Relaxed structures: MnCo5Ni2

One point defect at a time was put into MnCo5Ni2: Co vacancy (next to 8 Co and 4 Ni); Ni vacancy (next to 12 Co). The perfect cell has 32 atoms. Its lattice was held, and the atoms relaxed.

MnCo5Ni2 (P4/mmm), spin-polarized, relaxed in r2SCAN:
{"group": "P4/mmm", "cell": {"a": 3.48, "c": 7.321}, "sites": [["Co", "1a", 0, 0, 0], ["Co", "4i", 0, 0.5, 0.2396], ["Mn", "1b", 0, 0, 0.5], ["Ni", "1c", 0.5, 0.5, 0], ["Ni", "1d", 0.5, 0.5, 0.5]]}

MnCo5Ni2 (P4/mmm), spin-polarized, relaxed in PBEsol:
{"group": "P4/mmm", "cell": {"a": 3.468, "c": 7.023}, "sites": [["Co", "1a", 0, 0, 0], ["Co", "4i", 0, 0.5, 0.2448], ["Mn", "1b", 0, 0, 0.5], ["Ni", "1c", 0.5, 0.5, 0], ["Ni", "1d", 0.5, 0.5, 0.5]]}

A neutral Co vacancy (next to 8 Co and 4 Ni) in MnCo5Ni2 (P4/mmm), 32-atom cell, spin-polarized, relaxed in r2SCAN:
{"group": "I4/mmm", "cell": {"a": 6.96, "c": 14.642}, "sites": [["Co", "2b", 0, 0, 0.5], ["Co", "4c", 0, 0.5, 0], ["Co", "16n", 0, 0.2463, 0.1186], ["Co", "16n", 0, 0.2496, 0.3805], ["Mn", "4d", 0, 0.5, 0.25], ["Mn", "4e", 0, 0, 0.2502], ["Ni", "8f", 0.25, 0.25, 0.25], ["Ni", "8h", 0.2441, 0.2441, 0]]}

A neutral Co vacancy (next to 8 Co and 4 Ni) in MnCo5Ni2 (P4/mmm), 32-atom cell, spin-polarized, relaxed in PBEsol:
{"group": "I4/mmm", "cell": {"a": 6.936, "c": 14.047}, "sites": [["Co", "2b", 0, 0, 0.5], ["Co", "4c", 0, 0.5, 0], ["Co", "16n", 0, 0.2458, 0.121], ["Co", "16n", 0, 0.2507, 0.3777], ["Mn", "4d", 0, 0.5, 0.25], ["Mn", "4e", 0, 0, 0.2506], ["Ni", "8f", 0.25, 0.25, 0.25], ["Ni", "8h", 0.2481, 0.2481, 0]]}

A neutral Ni vacancy (next to 12 Co) in MnCo5Ni2 (P4/mmm), 32-atom cell, spin-polarized, relaxed in r2SCAN:
{"group": "I4/mmm", "cell": {"a": 6.96, "c": 14.642}, "sites": [["Co", "8h", 0.2456, 0.2456, 0.5], ["Co", "16n", 0, 0.2438, 0.3818], ["Co", "16n", 0, 0.252, 0.119], ["Mn", "8f", 0.25, 0.25, 0.25], ["Ni", "2a", 0, 0, 0], ["Ni", "4c", 0, 0.5, 0], ["Ni", "4d", 0, 0.5, 0.25], ["Ni", "4e", 0, 0, 0.2482]]}

A neutral Ni vacancy (next to 12 Co) in MnCo5Ni2 (P4/mmm), 32-atom cell, spin-polarized, relaxed in PBEsol:
{"group": "I4/mmm", "cell": {"a": 6.936, "c": 14.047}, "sites": [["Co", "8h", 0.2488, 0.2488, 0.5], ["Co", "16n", 0, 0.2441, 0.3806], ["Co", "16n", 0, 0.2499, 0.1223], ["Mn", "8f", 0.25, 0.25, 0.25], ["Ni", "2a", 0, 0, 0], ["Ni", "4c", 0, 0.5, 0], ["Ni", "4d", 0, 0.5, 0.25], ["Ni", "4e", 0, 0, 0.2506]]}
